Crystal record: FeOsIn6 (Pmn21)

FeOsIn6 was built from RuIn3 (P-4n2) by replacing Ru by Os, then replacing 50% of the Os by Fe in an ordered pattern.

VASP relaxed the cell in r2SCAN, with PBE PAW potentials (Fe, In_d, Os), a 450 eV cutoff, Gaussian smearing of 0.1 eV. That geometry also served for the hybrid HSE06 (VASP). A copy was also relaxed with PBEsol (GPAW).

Computing times, on virtual CPUs of a shared Intel Xeon server
Method | k-points | One run
r2SCAN (VASP) | 5×5×5 | not given
PBEsol (GPAW) | 5×5×5 | 3.9 min on 8 CPUs
TM (VASP) | 5×5×5 | not given
HSE06 (VASP) | 3×3×3 | not given
One run is the wall time to compute the 16-atom cell from scratch, at fixed geometry with those k-points, plus any analysis of its bands, orbitals and charges, which differs between methods.

The properties listed below are for a state with no moment on Fe. Spin-orbit coupling is left out of the properties listed below, though the crystal holds Os. Optical values are for the mean permittivity over polarisations, from direct transitions, broadened by 0.1 eV or more, and lack excitons, local fields and phonons. They have a k-mesh of their own (8×8×8), which can leave them a few per cent off. For HSE06 they come from the transitions of r2SCAN, all moved by the difference between the direct gaps, which can jump by a few tenths of an eV where that gap changes its k-point or its bands. The onset of absorption is not the band gap. In tests on known crystals, it was typically 23% too low in PBEsol and 8% too low in r2SCAN, but 9% too high with the hybrid HSE06.

data_FeOsIn6
_symmetry_space_group_name_H-M 'Pmn21'
_symmetry_Int_Tables_number 31
_cell_length_a 7.283
_cell_length_b 6.921
_cell_length_c 6.934
_cell_angle_alpha 90
_cell_angle_beta 90
_cell_angle_gamma 90
loop_
_atom_site_label
_atom_site_fract_x
_atom_site_fract_y
_atom_site_fract_z
Fe1 0 0.9068 0.3445
Os1 0 0.5971 0.6547
In1 0 0.7563 0.0064
In2 0 0.2456 0.4924
In3 0.2622 0.0883 0.1569
In4 0.2371 0.6004 0.3441

Band gap (eV): r2SCAN gives 0.45, HSE06 gives 0.83, PBEsol gives 0.19
Formation energy (eV/atom): r2SCAN gives 0.030, PBEsol gives 0.014
Volume per atom (Å³): r2SCAN gives 21.85, PBEsol gives 21.26
Onset of strong absorption (10 per μm), in eV: r2SCAN gives 0.90, HSE06 gives 1.46, PBEsol gives 0.72

In r2SCAN the gap is indirect; the valence edge is mainly Fe d and In p; the conduction edge is mainly Fe d and In p.

At 0 K, the machine-learned potential PET-OMat-S finds no imaginary vibration in a supercell of 64 atoms. In r2SCAN it is unstable against its elements.